ZrWN (Imma)

This crystal was derived from TiWN (Imma; itself made from Ti2N by substitution) by replacing Ti by Zr.

How was it computed?
r2SCAN: meta-GGA DFT (our DFT code), gave the structure
HSE06: hybrid DFT (our DFT code), relaxed for itself

Computing times, on virtual CPUs of a shared AMD EPYC server
Method | k-points | One run
r2SCAN (our DFT code) | 12×12×12 | 82 s on 1 CPU
r2SCAN+SOC (our DFT code) | 12×12×12 | 2.9 min on 2 CPUs
HSE06 (our DFT code) | 10×10×10 | 44 s on 8 CPUs
One run is the wall time to compute the 6-atom cell from scratch, at fixed geometry with those k-points, plus any analysis of its bands, orbitals and charges, which differs between methods.

The plasma energy is the unscreened one, from the bands' slopes on the Fermi surface, which was sampled on a fine grid of its own, and not on the k-mesh. It is not the plasmon's energy, which is shifted by transitions between bands. Among metals that have been measured, Drude fits to optical data mostly come within 10% of such values for simple and noble metals. They are up to about 40% lower for transition metals and their compounds, and lower still for strongly correlated ones. The mean over directions is a root mean square. Spin-orbit coupling can matter with W: in tests on metals with 5d elements, it lowered the plasma energy by 5% typically and 17% at most. The resistivity is only the part that phonons cause in a perfect, ordered crystal, by the Boltzmann equation with harmonic phonons and no thermal expansion. In tests, half of 74 compounds measured 1.1 to 2 times r2SCAN's value, or 1.2 to 2.1 times PBEsol's, in part from their defects. A quarter measured more, carbides often several times as much, and a few about a third less than was computed. Spin-orbit coupling is left out, and can matter with W: in tests with Ta, W, Re, Ir and Pt, leaving it out put the resistivity 4 to 36% low. The mean over directions is the inverse of the mean conductivity, and is near a polycrystal's value. HSE06 tends to make a metal's bands too wide and its moments too large, so a GGA is often nearer to measurement.

Where are the atoms?
data_ZrWN
_symmetry_space_group_name_H-M 'Imma'
_symmetry_Int_Tables_number 74
_cell_length_a 4.366
_cell_length_b 4.513
_cell_length_c 8.248
_cell_angle_alpha 90
_cell_angle_beta 90
_cell_angle_gamma 90
loop_
_atom_site_label
_atom_site_fract_x
_atom_site_fract_y
_atom_site_fract_z
N1 0 0.25 0.6373
Zr1 0 0.25 0.3681
W1 0 0.75 0.0977

What does the calculation predict?
Property | r2SCAN | HSE06
Formation energy (eV/atom) | −0.723 | −0.656
Volume per atom (Å³) | 13.54 | 13.37
Resistivity from phonons at 300 K (mean over directions), in μΩ cm | 28.6 | n/a
Drude plasma energy (mean over directions), in eV | 4.25 | n/a

It has no band gap in r2SCAN, and the states at the Fermi level are mainly W d and Zr d. It has none in HSE06 either. LDA in the program VASP disagrees on the formation energy, giving −0.954 eV/atom.

What is known of its stability?
At 0 K, r2SCAN finds no imaginary vibration in a supercell of 384 atoms.